Relaxed structures: Sc3CuO

Hydrostatic pressure was applied to Sc3CuO. The atoms and the lattice relaxed at each pressure.

Sc3CuO (Cmcm), relaxed in PBEsol (Quantum ESPRESSO):
{"group": "Cmcm", "cell": {"a": 3.261, "b": 11.147, "c": 8.569}, "sites": [["Cu", "4c", 0, 0.2521, 0.25], ["O", "4a", 0, 0, 0], ["Sc", "4c", 0, 0.0569, 0.75], ["Sc", "8f", 0, 0.3709, 0.5584]]}

Sc3CuO (Cmcm), at 1.5 GPa, relaxed in r2SCAN (VASP):
{"group": "Cmcm", "cell": {"a": 3.285, "b": 11.25, "c": 8.629}, "sites": [["Cu", "4c", 0, 0.2528, 0.25], ["O", "4a", 0, 0, 0], ["Sc", "4c", 0, 0.0576, 0.75], ["Sc", "8f", 0, 0.3707, 0.56]]}

Sc3CuO (Cmcm), at 1.5 GPa, relaxed in PBEsol (Quantum ESPRESSO):
{"group": "Cmcm", "cell": {"a": 3.248, "b": 11.09, "c": 8.535}, "sites": [["Cu", "4c", 0, 0.2522, 0.25], ["O", "4a", 0, 0, 0], ["Sc", "4c", 0, 0.0568, 0.75], ["Sc", "8f", 0, 0.3706, 0.5583]]}

Sc3CuO (Cmcm), at 3 GPa, relaxed in r2SCAN (VASP):
{"group": "Cmcm", "cell": {"a": 3.272, "b": 11.192, "c": 8.594}, "sites": [["Cu", "4c", 0, 0.253, 0.25], ["O", "4a", 0, 0, 0], ["Sc", "4c", 0, 0.0575, 0.75], ["Sc", "8f", 0, 0.3705, 0.5599]]}

Sc3CuO (Cmcm), at 3 GPa, relaxed in PBEsol (Quantum ESPRESSO):
{"group": "Cmcm", "cell": {"a": 3.235, "b": 11.036, "c": 8.502}, "sites": [["Cu", "4c", 0, 0.2524, 0.25], ["O", "4a", 0, 0, 0], ["Sc", "4c", 0, 0.0567, 0.75], ["Sc", "8f", 0, 0.3703, 0.5582]]}

Sc3CuO (Cmcm), at 4.5 GPa, relaxed in r2SCAN (VASP):
{"group": "Cmcm", "cell": {"a": 3.26, "b": 11.138, "c": 8.562}, "sites": [["Cu", "4c", 0, 0.2531, 0.25], ["O", "4a", 0, 0, 0], ["Sc", "4c", 0, 0.0574, 0.75], ["Sc", "8f", 0, 0.3702, 0.5599]]}

Sc3CuO (Cmcm), at 4.5 GPa, relaxed in PBEsol (Quantum ESPRESSO):
{"group": "Cmcm", "cell": {"a": 3.222, "b": 10.984, "c": 8.472}, "sites": [["Cu", "4c", 0, 0.2525, 0.25], ["O", "4a", 0, 0, 0], ["Sc", "4c", 0, 0.0566, 0.75], ["Sc", "8f", 0, 0.37, 0.5582]]}

Sc3CuO (Cmcm), at 6 GPa, relaxed in r2SCAN (VASP):
{"group": "Cmcm", "cell": {"a": 3.248, "b": 11.086, "c": 8.531}, "sites": [["Cu", "4c", 0, 0.2533, 0.25], ["O", "4a", 0, 0, 0], ["Sc", "4c", 0, 0.0574, 0.75], ["Sc", "8f", 0, 0.3699, 0.5598]]}

Sc3CuO (Cmcm), at 6 GPa, relaxed in PBEsol (Quantum ESPRESSO):
{"group": "Cmcm", "cell": {"a": 3.211, "b": 10.936, "c": 8.443}, "sites": [["Cu", "4c", 0, 0.2526, 0.25], ["O", "4a", 0, 0, 0], ["Sc", "4c", 0, 0.0566, 0.75], ["Sc", "8f", 0, 0.3698, 0.5582]]}
